Monoclinic VWN from first principles

VWN was built from TiWN (Cm; itself made from Nb2N by substitution) by replacing Ti by V.

How was it computed?
We optimised the atoms and lattice with plane-wave r2SCAN in VASP, keeping the symmetry. For comparison we relaxed it with LDA (VASP) and the machine-learned potential PET-MAD-S 1.6.

Computing times, on virtual CPUs of a shared server
Method | k-points | One run
r2SCAN (VASP) | 8×8×7 | 4.5 min on 4 CPUs
LDA (VASP) | 8×8×7 | 2.8 min on 2 CPUs
SCAN (VASP) | 8×8×7 | 6.5 min on 2 CPUs
PET-MAD-S 1.6 | n/a | under 1 s on 1 CPU
One run is the wall time to compute the 9-atom cell from scratch, at fixed geometry with those k-points, plus any analysis of its bands, orbitals and charges, which differs between methods.

The density of states is a broadened average over interpolated bands, and can be 20% or more from the value at the Fermi level itself.

Where are the atoms?
{"space_group": "Cm (No. 8)", "abc_angstrom": [5.011, 8.706, 4.707], "angles": [90, 90.18, 90], "sites": [["N", "4b", 0.0085, 0.3341, 0.5057], ["N", "2a", 0.983, 0, 0.9926], ["V", "2a", 0.6732, 0, 0.2499], ["V", "4b", 0.3386, 0.3352, 0.7494], ["W", "4b", 0.1628, 0.1627, 0.2483], ["W", "2a", 0.324, 0, 0.7506]]}

What does the calculation predict?
Formation energy (eV/atom): r2SCAN gives −0.614, LDA gives −0.842, PET-MAD-S 1.6 gives −0.633
Volume per atom (Å³): r2SCAN gives 11.41, LDA gives 11.04, PET-MAD-S 1.6 gives 11.22
Bulk modulus (GPa): PET-MAD-S 1.6 gives 287
Density of states at E_F (states/eV per atom): r2SCAN gives 0.70, LDA gives 0.74

It has no band gap in r2SCAN, and the states at the Fermi level are mainly V d and W d.

What is known of its stability?
At 0 K, PET-MAD-S 1.6 finds no imaginary vibration in a supercell of 72 atoms.